Relaxed structures: PtN2

Films of PtN2 with (001) faces were cut to different thicknesses. Each has the bulk's composition, and bare surfaces. The in-plane lattice was held at the bulk's, and all atoms relaxed.

PtN2 (Pa-3), relaxed in r2SCAN (VASP):
{"group": "Pa-3", "cell": {"a": 4.829}, "sites": [["N", "8c", 0.0848, 0.5848, 0.9152], ["Pt", "4a", 0, 0, 0]]}

The (001) surface of PtN2 (Pa-3), 4.8 Å film, relaxed in r2SCAN (VASP) (doubtful: the cell's symmetry or starting geometry may have kept it from a lower structure):
12
Lattice="4.8285 0 0 0 4.8285 0 0 0 16.2188" pbc="T T F"
Pt 2.414 0 6.244
N 4.384 0.444 6.239
N 1.97 1.97 6.239
Pt 0 2.414 6.244
N 2.859 2.859 6.239
N 0.444 4.384 6.239
Pt 0 0 9.975
N 1.97 0.444 9.98
N 4.384 1.97 9.98
Pt 2.414 2.414 9.975
N 0.444 2.859 9.98
N 2.859 4.384 9.98

The (001) surface of PtN2 (Pa-3), 4.8 Å film, relaxed in PBEsol (VASP) (doubtful: the cell's symmetry or starting geometry may have kept it from a lower structure):
12
Lattice="4.7997 0 0 0 4.7997 0 0 0 16.2188" pbc="T T F"
Pt 2.4 0 6.187
N 4.352 0.447 6.184
N 1.953 1.953 6.184
Pt 0 2.4 6.187
N 2.847 2.847 6.184
N 0.447 4.352 6.184
Pt 0 0 10.032
N 1.953 0.447 10.035
N 4.352 1.953 10.035
Pt 2.4 2.4 10.032
N 0.447 2.847 10.035
N 2.847 4.352 10.035

The (001) surface of PtN2 (Pa-3), 7.2 Å film, relaxed in r2SCAN (VASP):
18
Lattice="4.8285 0 0 0 4.8285 0 0 0 18.6186" pbc="T T F"
N 2.858 0.436 6.071
N 0.444 1.962 6.07
Pt 2.414 2.406 6.096
N 4.385 2.85 6.071
N 1.97 4.377 6.07
Pt 0 4.82 6.096
Pt 0 0 9.309
N 1.972 0.443 9.309
N 4.386 1.972 9.309
Pt 2.414 2.414 9.309
N 0.443 2.857 9.309
N 2.857 4.386 9.309
Pt 0 0.008 12.523
N 2.858 0.452 12.548
N 0.444 1.979 12.548
Pt 2.414 2.422 12.523
N 4.385 2.866 12.548
N 1.971 4.393 12.548

The (001) surface of PtN2 (Pa-3), 7.2 Å film, relaxed in PBEsol (VASP):
18
Lattice="4.7997 0 0 0 4.7997 0 0 0 18.6186" pbc="T T F"
N 2.847 0.447 6.304
N 0.447 1.953 6.304
N 4.353 2.847 6.304
N 1.953 4.353 6.304
Pt 0 0 6.356
Pt 2.4 2.4 6.356
Pt 0 0 9.309
N 1.955 0.445 9.309
N 4.355 1.955 9.309
Pt 2.4 2.4 9.309
N 0.445 2.844 9.309
N 2.844 4.355 9.309
Pt 0 0 12.263
N 2.847 0.446 12.315
N 0.447 1.953 12.315
Pt 2.4 2.4 12.263
N 4.353 2.846 12.315
N 1.953 4.353 12.315

The (001) surface of PtN2 (Pa-3), 12.0 Å film, relaxed in r2SCAN (VASP):
30
Lattice="4.8285 0 0 0 4.8285 0 0 0 23.4182" pbc="T T F"
N 4.42 0.411 6.432
N 2.822 2.825 6.432
Pt 4.799 2.397 6.797
Pt 2.444 4.811 6.797
N 2.034 2.028 7.125
N 0.38 4.443 7.125
N 4.42 1.992 8.871
N 2.823 4.406 8.871
Pt 2.404 2.392 9.232
Pt 0.01 4.807 9.232
N 2.012 0.39 9.629
N 0.402 2.804 9.629
N 4.429 0.4 11.329
N 2.814 2.814 11.329
Pt 2.414 0 11.709
Pt 0 2.414 11.709
N 2.015 2.014 12.09
N 0.399 4.429 12.09
N 4.426 2.025 13.789
N 2.816 4.439 13.789
Pt 4.818 0.022 14.187
Pt 2.425 2.436 14.187
N 2.005 0.423 14.547
N 0.409 2.837 14.547
N 4.448 0.386 16.293
N 2.795 2.8 16.293
Pt 2.385 0.017 16.621
Pt 0.03 2.432 16.621
N 2.006 2.004 16.986
N 0.408 4.418 16.986

The (001) surface of PtN2 (Pa-3), 12.0 Å film, relaxed in PBEsol (VASP):
30
Lattice="4.7997 0 0 0 4.7997 0 0 0 23.4182" pbc="T T F"
N 4.385 0.428 6.48
N 2.814 2.828 6.48
Pt 4.771 2.393 6.841
Pt 2.429 4.793 6.841
N 2.016 2.02 7.166
N 0.384 4.42 7.166
N 4.389 1.981 8.891
N 2.81 4.381 8.891
Pt 2.389 2.382 9.255
Pt 0.011 4.782 9.255
N 1.997 0.395 9.656
N 0.403 2.795 9.656
N 4.398 0.402 11.325
N 2.801 2.802 11.325
Pt 2.4 0 11.709
Pt 0 2.4 11.709
N 1.998 1.998 12.093
N 0.402 4.397 12.093
N 4.397 2.005 13.762
N 2.803 4.405 13.762
Pt 4.789 0.018 14.163
Pt 2.411 2.417 14.163
N 1.99 0.419 14.527
N 0.41 2.819 14.527
N 4.416 0.379 16.252
N 2.784 2.779 16.252
Pt 2.371 0.007 16.577
Pt 0.029 2.407 16.577
N 1.985 1.972 16.938
N 0.414 4.372 16.938
